Relaxed structures from a DFT study of interstitial B in LiTaO3 (R3c)

They can include metastable forms and reference structures, such as a clean host or a free molecule. Learned potentials proposed many of the starting structures, and made any amorphous part.

A periodic cell (BLi16O48Ta16, net moment 1 μB), relaxed in DD-RSH-CAM:
81
Lattice="5.1374 -8.8982 0 -5.1374 -8.8982 0 -5.1374 -2.9661 -9.201" pbc="T T T"
Li -2.741 -7.358 -9.164
Li -5.046 -11.906 -9.123
B -4.293 -17.013 -8.743
Ta -5.267 -14.893 -8.732
Ta -2.541 -10.395 -8.463
Ta -7.62 -10.436 -8.377
Ta -5.123 -5.894 -8.443
O -4.066 -16.357 -7.578
O -4.167 -19.488 -7.484
O -6.752 -15.167 -7.54
O -1.646 -15.1 -7.542
O -4.61 -13.401 -7.535
O -6.725 -11.77 -7.458
O -1.533 -11.687 -7.484
O -4.214 -10.685 -7.537
O -4.113 -7.2 -7.494
O -4.492 -4.397 -7.462
O -6.993 -8.946 -7.359
O -1.992 -8.906 -7.416
Li -2.685 -13.41 -6.976
Li -5.064 -9.005 -6.797
Li -2.53 -4.521 -6.827
Li -0.111 -9.024 -6.665
Ta -5.117 -11.931 -6.186
Ta -2.558 -7.409 -6.154
Ta -2.469 -16.349 -6.121
Ta 0.015 -11.885 -6.149
O -3.471 -12.147 -5.281
O -3.547 -17.579 -5.159
O -3.159 -14.799 -5.246
O -6.147 -13.184 -5.156
O -5.673 -10.372 -5.204
O -0.576 -10.314 -5.2
O -3.575 -8.689 -5.16
O -6.026 -7.6 -5.159
O -0.91 -7.637 -5.206
O -3.16 -5.877 -5.181
O -3.502 -3.183 -5.156
O -0.959 -13.145 -5.14
Li -5.112 -14.826 -4.624
Li -7.615 -10.379 -4.598
Li -2.56 -10.416 -4.626
Li 0.016 -14.809 -4.394
Ta -2.593 -13.326 -3.886
Ta 0.009 -8.872 -3.844
Ta -5.097 -8.82 -3.804
Ta -2.561 -4.441 -3.835
O -2.049 -11.696 -3.04
O -1.638 -18.008 -2.918
O -1.607 -14.604 -2.897
O -4.212 -13.568 -2.918
O 1 -10.181 -2.894
O -1.627 -9.065 -2.9
O 0.63 -7.346 -2.882
O -1.927 -2.91 -2.885
O 0.959 -13.53 -2.818
O -4.152 -10.149 -2.836
O -4.556 -7.325 -2.826
O -1.588 -5.74 -2.836
Li -0.093 -11.806 -2.549
Li -2.614 -7.406 -2.295
Li 0.006 -2.967 -2.275
Li -2.503 -16.288 -2.245
Ta -2.59 -10.323 -1.586
Ta 2.588 -10.343 -1.589
Ta 0.014 -5.934 -1.558
Ta -0.164 -14.521 -1.425
O -1.144 -12.937 -0.984
O -1.06 -16.061 -0.569
O -3.593 -11.572 -0.564
O 1.572 -11.63 -0.609
O -0.936 -10.485 -0.626
O 1.962 -8.835 -0.619
O -3.167 -8.745 -0.632
O -1.021 -7.183 -0.551
O 1.6 -6.139 -0.553
O -0.535 -4.343 -0.631
O -0.959 -1.68 -0.565
O -3.43 -5.912 -0.306
Li -2.33 -4.189 -0.183
Li 0.018 -17.687 -0.036

A periodic cell (BLi16O48Ta16, charge -1), relaxed in DD-RSH-CAM:
81
Lattice="5.1374 -8.8982 0 -5.1374 -8.8982 0 -5.1374 -2.9661 -9.201" pbc="T T T"
Li -5.046 -11.94 -9.117
Li -2.747 -7.356 -9.135
Ta -5.236 -14.963 -8.752
B -4.336 -17.034 -8.732
Ta -2.539 -10.399 -8.48
Ta -5.133 -5.892 -8.452
Ta -7.617 -10.419 -8.387
O -4.046 -16.338 -7.557
O -4.161 -19.501 -7.485
O -6.765 -15.172 -7.531
O -1.642 -15.079 -7.535
O -4.608 -13.406 -7.515
O -6.728 -11.769 -7.462
O -1.541 -11.694 -7.478
O -4.223 -10.697 -7.544
O -4.126 -7.194 -7.496
O -4.491 -4.4 -7.463
O -2.023 -8.916 -7.41
O -6.984 -8.947 -7.349
Li -2.692 -13.406 -6.973
Li -5.055 -9.019 -6.78
Li -2.514 -4.521 -6.835
Li -0.119 -9.015 -6.727
Ta -5.107 -11.95 -6.205
Ta 0.012 -11.883 -6.156
Ta -2.552 -7.389 -6.165
Ta -2.481 -16.345 -6.131
O -3.469 -12.151 -5.277
O -3.541 -17.582 -5.152
O -3.162 -14.8 -5.237
O -6.156 -13.184 -5.158
O -5.665 -10.374 -5.208
O -0.578 -10.313 -5.21
O -3.574 -8.687 -5.167
O -6.028 -7.596 -5.164
O -0.91 -7.632 -5.208
O -3.172 -5.875 -5.166
O -3.508 -3.181 -5.153
O -0.954 -13.146 -5.136
Li -5.126 -14.815 -4.623
Li -7.592 -10.379 -4.602
Li -2.574 -10.42 -4.631
Li 0.01 -14.815 -4.349
Ta -2.584 -13.338 -3.879
Ta 0.013 -8.869 -3.854
Ta -5.087 -8.82 -3.815
Ta -2.571 -4.433 -3.826
O -2.042 -11.701 -3.038
O -1.633 -17.994 -2.93
O -1.611 -14.607 -2.891
O -4.213 -13.563 -2.912
O 1.003 -10.179 -2.905
O -1.62 -9.064 -2.903
O 0.628 -7.342 -2.885
O -1.912 -2.895 -2.898
O 0.974 -13.505 -2.789
O -4.144 -10.148 -2.842
O -4.545 -7.329 -2.831
O -1.585 -5.737 -2.84
Li -0.094 -11.801 -2.539
Li -5.124 -11.849 -2.29
Li -2.621 -7.403 -2.287
Li -2.478 -16.286 -2.241
Ta -2.575 -10.328 -1.583
Ta 2.594 -10.33 -1.597
Ta 0.012 -5.927 -1.559
Ta -0.152 -14.499 -1.354
O -1.17 -12.946 -0.973
O -1.088 -16.103 -0.578
O -3.597 -11.575 -0.571
O 1.593 -11.571 -0.594
O -0.93 -10.511 -0.642
O -3.159 -8.753 -0.632
O 1.943 -8.821 -0.635
O -1.01 -7.19 -0.557
O -0.557 -4.343 -0.631
O -0.948 -1.661 -0.572
O 1.591 -6.123 -0.547
O -3.4 -5.932 -0.305
Li -2.388 -4.202 -0.205
Li 0.024 -17.679 -0.047

A periodic cell (BLi16O48Ta16, charge +2, net moment 1 μB), relaxed in DD-RSH-CAM:
81
Lattice="5.1374 -8.8982 0 -5.1374 -8.8982 0 -5.1374 -2.9661 -9.201" pbc="T T T"
Li -5.078 -11.912 -9.159
Li -2.565 -7.506 -9.138
Ta -5.182 -14.81 -8.471
Ta -7.57 -10.345 -8.537
Ta -5.088 -5.973 -8.509
Ta -2.606 -10.419 -8.444
Li -5.231 -17.675 -8.122
O -4.487 -4.402 -7.602
O -4.103 -16.106 -7.538
O -6.755 -15.067 -7.45
O -1.617 -14.979 -7.459
O -4.547 -13.284 -7.518
O -6.741 -11.67 -7.453
O -1.587 -11.668 -7.452
O -4.22 -10.631 -7.471
O -7.058 -8.833 -7.524
O -1.97 -8.839 -7.524
O -4.143 -7.223 -7.465
O -4.158 -19.242 -7.216
Li -2.672 -13.271 -6.948
Li -5.102 -8.909 -6.867
Li -2.577 -4.47 -6.837
Ta -2.51 -16.189 -6.28
Ta -0.057 -12.148 -6.193
Ta -5.178 -11.895 -6.16
Ta -2.539 -7.461 -6.144
B 0.781 -9.756 -6.018
O -3.61 -17.745 -5.362
O -0.3 -10.224 -5.301
O -3.222 -14.847 -5.162
O -6.132 -13.193 -5.17
O -3.518 -12.142 -5.202
O -5.751 -10.371 -5.158
O -3.596 -8.735 -5.191
O -6.13 -7.672 -5.197
O -3.184 -5.938 -5.169
O -3.465 -3.267 -5.178
O -1.026 -13.276 -5.114
O -0.967 -7.652 -5.092
Li -2.774 -10.427 -4.55
Li -5.1 -6.04 -4.583
Li -0.05 -5.942 -4.629
Li -2.47 -1.642 -4.415
Ta -5.19 -8.917 -3.881
Ta -2.604 -4.456 -3.893
Ta -2.617 -13.349 -3.836
Ta -0.069 -8.829 -3.721
O -1.648 -18.037 -2.896
O -4.238 -13.543 -2.862
O -1.987 -11.807 -2.925
O -4.139 -10.171 -2.872
O 0.977 -10.166 -2.878
O -4.557 -7.37 -2.914
O 0.667 -7.362 -2.869
O -1.558 -5.768 -2.865
O -1.979 -2.92 -2.904
O -1.625 -14.647 -2.826
O 0.933 -13.593 -2.848
O -1.665 -9.109 -2.841
Li -2.621 -7.369 -2.398
Li -0.002 -11.842 -2.289
Li -0.08 -2.908 -2.333
Li 2.538 -7.443 -2.199
Ta -0.044 -14.853 -1.633
Ta 2.549 -10.408 -1.558
Ta -0.003 -5.863 -1.582
Ta -2.624 -10.385 -1.529
O -3.586 -11.733 -0.605
O 1.515 -11.672 -0.608
O -0.976 -10.636 -0.601
O 1.968 -8.859 -0.592
O -1.007 -7.251 -0.578
O 1.58 -6.174 -0.576
O -0.674 -4.42 -0.565
O -0.955 -1.745 -0.626
O -0.994 -16.112 -0.526
O -0.606 -13.383 -0.5
O -3.222 -8.886 -0.519
O -3.595 -6.211 -0.506
Li -5.209 -8.964 -0.177
Li 2.473 -13.348 -0.103

A periodic cell (BLi16O48Ta16, charge +3), relaxed in HSE06:
81
Lattice="5.1374 -8.8982 0 -5.1374 -8.8982 0 -5.1374 -2.9661 -9.201" pbc="T T T"
Li -5.08 -11.921 -9.146
Li -2.551 -7.471 -9.118
Ta -5.179 -14.808 -8.461
Ta -7.566 -10.346 -8.54
Ta -5.118 -6.02 -8.53
Ta -2.604 -10.4 -8.435
Li -5.218 -17.674 -8.127
O -4.112 -16.13 -7.534
O -6.772 -15.065 -7.452
O -1.634 -14.965 -7.462
O -4.539 -13.281 -7.507
O -6.741 -11.686 -7.46
O -4.218 -10.615 -7.463
O -7.047 -8.828 -7.526
O -1.951 -8.843 -7.513
O -4.149 -7.23 -7.468
O -4.46 -4.416 -7.539
O -1.55 -11.673 -7.406
O -4.163 -19.247 -7.242
Li -2.687 -13.277 -6.903
Li -5.114 -8.91 -6.83
Li -2.527 -4.487 -6.847
Ta -2.513 -16.191 -6.276
Ta -0.032 -12.165 -6.227
Ta -5.184 -11.884 -6.152
Ta -2.543 -7.458 -6.128
B 0.769 -9.768 -6.032
O -3.62 -17.763 -5.353
O -0.331 -10.258 -5.327
O -3.239 -14.838 -5.162
O -1.023 -13.275 -5.153
O -6.17 -13.191 -5.178
O -3.517 -12.137 -5.196
O -5.774 -10.359 -5.164
O -3.597 -8.747 -5.191
O -6.123 -7.66 -5.193
O -3.206 -5.924 -5.171
O -3.54 -3.236 -5.196
O -0.953 -7.641 -5.091
Li -5.172 -14.835 -4.682
Li -5.113 -6.043 -4.563
Li -2.775 -10.429 -4.527
Li -2.476 -1.618 -4.401
Ta -5.188 -8.913 -3.871
Ta -2.597 -4.487 -3.86
Ta -2.625 -13.347 -3.829
Ta -0.069 -8.83 -3.716
O -1.659 -18.029 -2.882
O 0.904 -13.57 -2.864
O -4.252 -13.534 -2.856
O -1.97 -11.806 -2.923
O -4.144 -10.19 -2.87
O 0.98 -10.174 -2.876
O -1.677 -9.104 -2.85
O -4.541 -7.368 -2.909
O 0.678 -7.356 -2.857
O -1.986 -2.92 -2.913
O -1.628 -14.666 -2.848
O -1.585 -5.77 -2.849
Li -5.21 -11.804 -2.371
Li -2.637 -7.395 -2.361
Li -0.006 -11.836 -2.282
Li 2.569 -7.457 -2.216
Ta -0.048 -14.84 -1.631
Ta 0.018 -5.89 -1.578
Ta -2.618 -10.395 -1.522
Ta 2.547 -10.413 -1.538
O -3.583 -11.742 -0.584
O 1.521 -11.697 -0.603
O -0.959 -10.622 -0.6
O 1.964 -8.861 -0.564
O -0.991 -7.27 -0.59
O 1.596 -6.16 -0.555
O -0.688 -4.431 -0.552
O -0.935 -1.736 -0.609
O -1 -16.125 -0.528
O -0.628 -13.375 -0.505
O -3.231 -8.879 -0.526
O -3.584 -6.202 -0.519
Li -5.186 -8.932 -0.319
Li 2.448 -13.367 -0.081

A periodic cell (BLi16O48Ta16, charge +2, net moment 1 μB), relaxed in HSE06:
81
Lattice="5.1374 -8.8982 0 -5.1374 -8.8982 0 -5.1374 -2.9661 -9.201" pbc="T T T"
Li -5.076 -11.912 -9.151
Li -2.565 -7.503 -9.129
Ta -5.186 -14.809 -8.466
Ta -7.564 -10.349 -8.538
Ta -5.087 -5.98 -8.514
Ta -2.607 -10.413 -8.437
Li -5.226 -17.68 -8.125
O -4.479 -4.398 -7.598
O -4.116 -16.126 -7.534
O -6.773 -15.052 -7.456
O -1.633 -14.966 -7.47
O -4.531 -13.281 -7.519
O -6.745 -11.691 -7.457
O -4.233 -10.616 -7.474
O -7.045 -8.828 -7.53
O -1.949 -8.832 -7.52
O -4.149 -7.249 -7.466
O -1.576 -11.67 -7.433
O -4.166 -19.246 -7.236
Li -2.667 -13.269 -6.938
Li -5.109 -8.91 -6.858
Li -2.578 -4.469 -6.831
Ta -2.511 -16.184 -6.281
Ta -0.047 -12.151 -6.197
Ta -5.178 -11.896 -6.153
Ta -2.546 -7.462 -6.143
B 0.776 -9.763 -6.024
O -3.603 -17.756 -5.355
O -0.321 -10.235 -5.308
O -3.239 -14.838 -5.163
O -6.127 -13.208 -5.173
O -3.503 -12.125 -5.204
O -5.771 -10.366 -5.166
O -3.593 -8.751 -5.19
O -6.119 -7.657 -5.2
O -3.204 -5.93 -5.178
O -3.461 -3.248 -5.189
O -1.017 -13.295 -5.132
O -0.954 -7.642 -5.095
Li -5.101 -6.037 -4.576
Li -0.047 -5.945 -4.616
Li -2.769 -10.426 -4.526
Li -2.477 -1.634 -4.412
Ta -5.195 -8.914 -3.88
Ta -2.607 -4.458 -3.888
Ta -2.618 -13.346 -3.834
Ta -0.067 -8.825 -3.722
O -1.664 -18.02 -2.897
O 0.913 -13.575 -2.857
O -4.248 -13.527 -2.866
O -1.965 -11.8 -2.93
O -4.144 -10.188 -2.877
O 0.97 -10.183 -2.88
O -4.539 -7.367 -2.919
O 0.688 -7.356 -2.871
O -1.564 -5.784 -2.869
O -1.965 -2.918 -2.907
O -1.632 -14.662 -2.836
O -1.679 -9.094 -2.845
Li -2.622 -7.371 -2.39
Li -0.005 -11.841 -2.28
Li -0.077 -2.91 -2.323
Li 2.542 -7.442 -2.187
Ta -0.045 -14.85 -1.634
Ta 2.547 -10.411 -1.555
Ta 0.002 -5.868 -1.58
Ta -2.623 -10.384 -1.527
O -3.577 -11.753 -0.608
O 1.519 -11.693 -0.608
O -0.964 -10.618 -0.603
O 1.962 -8.86 -0.58
O -0.993 -7.276 -0.59
O 1.595 -6.161 -0.579
O -0.692 -4.423 -0.568
O -0.941 -1.739 -0.63
O -0.988 -16.126 -0.526
O -0.624 -13.375 -0.51
O -3.24 -8.882 -0.519
O -3.58 -6.2 -0.519
Li -5.21 -8.964 -0.157
Li 2.474 -13.352 -0.095

A periodic cell (BLi16O48Ta16, charge +2, net moment 1 μB), relaxed in HSE06:
81
Lattice="5.1374 -8.8982 0 -5.1374 -8.8982 0 -5.1374 -2.9661 -9.201" pbc="T T T"
Li -5.123 -11.879 -9.183
Li -0.029 -11.856 -9.09
Ta -7.738 -10.416 -8.543
Ta -2.601 -10.384 -8.459
Ta -5.085 -5.963 -8.476
Ta -5.173 -14.876 -8.43
O -6.835 -15.013 -7.504
O -1.66 -15.026 -7.483
O -4.539 -13.322 -7.506
O -1.562 -11.668 -7.481
O -4.23 -10.634 -7.51
O -1.985 -8.839 -7.527
O -4.181 -7.292 -7.46
O -4.531 -4.442 -7.476
O -4.179 -19.49 -7.428
O -4.173 -16.159 -7.42
O -6.755 -11.65 -7.412
O -7.166 -8.904 -7.416
Li -5.222 -17.83 -7.086
Li -5.192 -8.974 -6.99
Li -2.585 -13.281 -6.857
Li -2.628 -4.41 -6.83
Ta -2.476 -16.211 -6.231
Ta -5.139 -11.914 -6.165
Ta -2.587 -7.349 -6.211
Ta -0.047 -11.884 -6.146
Li -7.656 -10.506 -5.849
O -0.915 -7.596 -5.297
O -3.223 -14.825 -5.159
O -6.148 -13.168 -5.158
O -1.033 -13.19 -5.174
O -3.494 -12.111 -5.21
O -5.755 -10.333 -5.235
O -3.508 -8.76 -5.162
O -6.037 -7.624 -5.223
O -3.213 -5.9 -5.164
O -3.488 -3.198 -5.21
O -0.615 -10.365 -5.136
O -3.348 -17.726 -4.93
Li 0.003 -14.805 -4.552
Li -2.554 -10.495 -4.623
Li -0.021 -5.917 -4.534
Ta -5.004 -8.916 -3.979
Ta -2.605 -13.363 -3.852
Ta -0.285 -8.793 -3.904
Ta -2.592 -4.405 -3.848
B 2.19 -9.307 -3.716
O -1.784 -17.982 -3.044
O 1.236 -10.023 -3.006
O -1.587 -14.646 -2.862
O 0.904 -13.559 -2.885
O -4.219 -13.531 -2.874
O -1.97 -11.796 -2.907
O -4.195 -10.218 -2.859
O -4.565 -7.403 -2.903
O 0.598 -7.315 -2.889
O -1.6 -5.745 -2.878
O -1.755 -9.07 -2.83
O -1.952 -2.937 -2.79
Li -0.069 -11.921 -2.318
Li -2.65 -7.34 -2.277
Li -0.028 -3.001 -2.313
Li 2.489 -7.285 -2.125
Ta -0.043 -14.857 -1.576
Ta -0.023 -5.956 -1.598
Ta -2.594 -10.431 -1.532
Ta 2.61 -10.482 -1.411
O -1.023 -16.154 -0.594
O -0.631 -13.329 -0.56
O -3.561 -11.748 -0.557
O -0.928 -10.627 -0.619
O 1.946 -8.898 -0.586
O -1.025 -7.253 -0.564
O -3.514 -6.178 -0.613
O 1.623 -6.176 -0.605
O -0.644 -4.398 -0.563
O -0.882 -1.656 -0.566
O 1.557 -11.739 -0.544
O -3.243 -8.911 -0.545
Li -2.559 -4.519 -0.059
Li 2.572 -4.543 -0.022

A periodic cell (BLi16O48Ta16, charge +3), relaxed in DD-RSH-CAM:
81
Lattice="5.1374 -8.8982 0 -5.1374 -8.8982 0 -5.1374 -2.9661 -9.201" pbc="T T T"
Li -5.075 -11.923 -9.151
Li -2.548 -7.475 -9.12
Ta -5.178 -14.808 -8.466
Ta -7.569 -10.343 -8.54
Ta -5.118 -6.016 -8.531
Ta -2.6 -10.399 -8.437
Li -5.222 -17.664 -8.118
O -4.103 -16.11 -7.537
O -1.621 -14.977 -7.457
O -4.556 -13.285 -7.507
O -6.736 -11.669 -7.46
O -4.203 -10.631 -7.461
O -7.057 -8.832 -7.526
O -1.969 -8.843 -7.517
O -4.142 -7.21 -7.469
O -4.485 -4.413 -7.53
O -6.755 -15.075 -7.446
O -1.546 -11.654 -7.396
O -4.147 -19.25 -7.231
Li -2.695 -13.273 -6.912
Li -2.529 -4.488 -6.853
Li -5.107 -8.91 -6.839
Ta -2.512 -16.194 -6.28
Ta -0.035 -12.157 -6.221
Ta -5.189 -11.884 -6.159
Ta -2.542 -7.46 -6.132
B 0.789 -9.764 -6.028
O -3.62 -17.745 -5.357
O -0.294 -10.262 -5.322
O -3.221 -14.847 -5.161
O -1.028 -13.253 -5.15
O -6.178 -13.176 -5.179
O -3.536 -12.154 -5.191
O -5.756 -10.364 -5.159
O -3.607 -8.73 -5.192
O -6.133 -7.67 -5.193
O -3.188 -5.933 -5.164
O -3.553 -3.257 -5.193
O -0.965 -7.656 -5.09
Li -5.173 -14.838 -4.702
Li -5.109 -6.046 -4.568
Li -2.839 -10.434 -4.49
Li -2.464 -1.629 -4.398
Ta -5.192 -8.906 -3.877
Ta -2.598 -4.489 -3.863
Ta -2.626 -13.352 -3.832
Ta -0.068 -8.832 -3.721
O -1.644 -18.043 -2.879
O -4.241 -13.551 -2.853
O 0.919 -13.587 -2.857
O -1.992 -11.813 -2.923
O -4.135 -10.172 -2.878
O 0.986 -10.157 -2.872
O -4.558 -7.371 -2.904
O 0.657 -7.362 -2.854
O -2.002 -2.922 -2.915
O -1.619 -14.65 -2.842
O -1.662 -9.118 -2.849
O -1.579 -5.754 -2.845
Li -5.211 -11.8 -2.386
Li -2.637 -7.393 -2.378
Li -0.003 -11.834 -2.291
Li 2.564 -7.46 -2.226
Ta -0.049 -14.84 -1.628
Ta 0.018 -5.89 -1.577
Ta -2.616 -10.395 -1.524
Ta 2.547 -10.412 -1.542
O -3.589 -11.719 -0.578
O 1.516 -11.68 -0.604
O -0.97 -10.638 -0.6
O 1.983 -8.866 -0.56
O -1.002 -7.251 -0.586
O 1.587 -6.177 -0.555
O -0.946 -1.745 -0.61
O -1.003 -16.113 -0.527
O -0.612 -13.383 -0.495
O -3.215 -8.885 -0.527
O -3.595 -6.212 -0.511
O -0.666 -4.432 -0.547
Li -5.186 -8.933 -0.338
Li 2.442 -13.363 -0.091

A periodic cell (BLi16O48Ta16, charge +2, net moment 1 μB), relaxed in DD-RSH-CAM:
81
Lattice="5.1374 -8.8982 0 -5.1374 -8.8982 0 -5.1374 -2.9661 -9.201" pbc="T T T"
Li -5.085 -11.91 -9.162
Li -2.564 -7.498 -9.14
Ta -5.179 -14.811 -8.469
Ta -7.572 -10.349 -8.534
Ta -5.085 -5.972 -8.505
Ta -2.605 -10.421 -8.445
Li -5.228 -17.682 -8.14
O -4.477 -4.403 -7.61
O -4.107 -16.113 -7.538
O -6.759 -15.068 -7.453
O -1.62 -14.986 -7.457
O -4.548 -13.284 -7.515
O -6.737 -11.669 -7.452
O -1.589 -11.68 -7.464
O -4.221 -10.627 -7.47
O -7.063 -8.832 -7.523
O -1.968 -8.84 -7.523
O -4.142 -7.226 -7.462
O -4.167 -19.243 -7.216
Li -2.671 -13.284 -6.937
Li -5.108 -8.908 -6.864
Li -2.567 -4.472 -6.84
Ta -2.511 -16.193 -6.279
Ta -0.058 -12.15 -6.193
Ta -5.171 -11.894 -6.156
Ta -2.54 -7.459 -6.145
B 0.762 -9.761 -6.015
O -3.617 -17.755 -5.358
O -0.317 -10.222 -5.303
O -3.227 -14.847 -5.159
O -6.127 -13.193 -5.169
O -3.511 -12.139 -5.201
O -5.749 -10.368 -5.16
O -3.595 -8.733 -5.188
O -6.131 -7.675 -5.198
O -3.186 -5.933 -5.176
O -3.457 -3.266 -5.176
O -1.029 -13.278 -5.118
O -0.966 -7.65 -5.087
Li -2.718 -10.419 -4.589
Li -5.105 -6.038 -4.585
Li -0.047 -5.943 -4.626
Li -2.478 -1.633 -4.422
Ta -5.185 -8.921 -3.879
Ta -2.604 -4.453 -3.895
Ta -2.622 -13.35 -3.833
Ta -0.069 -8.819 -3.714
O -1.65 -18.034 -2.896
O 0.928 -13.59 -2.852
O -4.24 -13.542 -2.859
O -1.985 -11.806 -2.924
O -4.147 -10.173 -2.858
O 0.977 -10.164 -2.879
O -4.556 -7.368 -2.916
O 0.668 -7.356 -2.862
O -1.557 -5.768 -2.864
O -1.98 -2.919 -2.9
O -1.626 -14.645 -2.828
O -1.667 -9.11 -2.84
Li -2.625 -7.371 -2.384
Li -0.006 -11.844 -2.288
Li -0.079 -2.912 -2.331
Li 2.55 -7.441 -2.203
Ta -0.041 -14.848 -1.636
Ta 2.55 -10.409 -1.558
Ta -0.006 -5.862 -1.576
Ta -2.625 -10.391 -1.528
O -3.583 -11.74 -0.602
O 1.515 -11.674 -0.606
O -0.976 -10.634 -0.598
O 1.965 -8.855 -0.595
O -1.012 -7.25 -0.577
O 1.579 -6.171 -0.577
O -0.675 -4.419 -0.559
O -0.953 -1.751 -0.624
O -0.995 -16.108 -0.525
O -0.607 -13.379 -0.503
O -3.221 -8.884 -0.522
O -3.596 -6.209 -0.504
Li -5.207 -8.959 -0.192
Li 2.478 -13.35 -0.102

A periodic cell (BLi16O48Ta16, charge +2, net moment 1 μB), relaxed in DD-RSH-CAM:
81
Lattice="5.1374 -8.8982 0 -5.1374 -8.8982 0 -5.1374 -2.9661 -9.201" pbc="T T T"
Li -5.116 -11.878 -9.192
Li -0.037 -11.876 -9.099
Ta -7.742 -10.413 -8.534
Ta -2.602 -10.383 -8.454
Ta -5.082 -5.968 -8.48
Ta -5.169 -14.883 -8.426
O -6.823 -15.037 -7.507
O -1.646 -15.042 -7.478
O -4.563 -13.321 -7.507
O -1.555 -11.663 -7.489
O -4.219 -10.647 -7.511
O -1.991 -8.845 -7.528
O -4.166 -7.271 -7.461
O -4.553 -4.44 -7.481
O -4.177 -19.499 -7.428
O -4.168 -16.144 -7.416
O -6.756 -11.632 -7.398
O -7.181 -8.905 -7.408
Li -5.231 -17.826 -7.076
Li -5.188 -8.981 -7.007
Li -2.582 -13.274 -6.859
Li -2.645 -4.401 -6.837
Ta -2.463 -16.215 -6.234
Ta -5.139 -11.913 -6.168
Ta -2.58 -7.355 -6.204
Ta -0.051 -11.879 -6.145
Li -7.648 -10.523 -5.824
O -0.919 -7.609 -5.304
O -3.204 -14.828 -5.156
O -1.042 -13.172 -5.174
O -3.504 -12.127 -5.213
O -0.617 -10.369 -5.159
O -5.729 -10.328 -5.243
O -3.508 -8.744 -5.161
O -6.035 -7.625 -5.226
O -3.189 -5.903 -5.17
O -3.5 -3.217 -5.221
O -6.154 -13.147 -5.15
O -3.332 -17.708 -4.915
Li -2.549 -10.511 -4.651
Li 0.011 -14.794 -4.569
Li -0.02 -5.928 -4.537
Ta -5 -8.913 -3.986
Ta -2.61 -13.366 -3.856
Ta -0.282 -8.809 -3.893
Ta -2.594 -4.403 -3.842
B 2.213 -9.276 -3.715
O -1.762 -17.982 -3.06
O 1.268 -9.977 -2.996
O -1.582 -14.625 -2.854
O 0.91 -13.577 -2.892
O -4.217 -13.542 -2.874
O -2 -11.803 -2.903
O -4.194 -10.195 -2.857
O -4.572 -7.402 -2.903
O 0.577 -7.295 -2.88
O -1.601 -5.723 -2.868
O -1.742 -9.082 -2.814
O -1.972 -2.938 -2.793
Li -2.645 -7.332 -2.284
Li -0.032 -3.004 -2.328
Li -0.147 -12.025 -2.243
Li 2.479 -7.249 -2.114
Ta -0.037 -14.87 -1.581
Ta -0.026 -5.959 -1.594
Ta -2.591 -10.427 -1.536
Ta 2.596 -10.48 -1.413
O -1.034 -16.139 -0.596
O -0.604 -13.327 -0.576
O -3.575 -11.726 -0.556
O -0.942 -10.649 -0.619
O 1.962 -8.897 -0.581
O -1.033 -7.229 -0.552
O -3.523 -6.194 -0.611
O 1.617 -6.186 -0.601
O -0.632 -4.394 -0.563
O -0.9 -1.671 -0.568
O 1.555 -11.722 -0.539
O -3.223 -8.914 -0.531
Li -2.55 -4.521 -0.099
Li 2.579 -4.547 -0.034
